Relaxed structures: SiGe

Films of SiGe with (110) faces were cut to different thicknesses. Hydrogen caps every broken bond. The in-plane lattice was held at the bulk's, and all atoms relaxed.

The (110) surface of SiGe (F-43m), 7.9 Å film, hydrogen-capped, relaxed in PBEsol (Quantum ESPRESSO):
12
Lattice="5.5379 0 0 0 3.9159 0 0 0 21.4416" pbc="T T F"
H 5.01 0 6.584
H 1.877 1.958 6.552
Si 4.135 0 7.812
Ge 2.778 1.958 7.813
Ge 5.535 0 9.747
Si 1.38 1.958 9.746
Si 4.149 0 11.696
Ge 2.766 1.958 11.695
Ge 0.009 0 13.629
Si 1.366 1.958 13.63
H 4.646 0 14.89
H 2.241 1.958 14.858
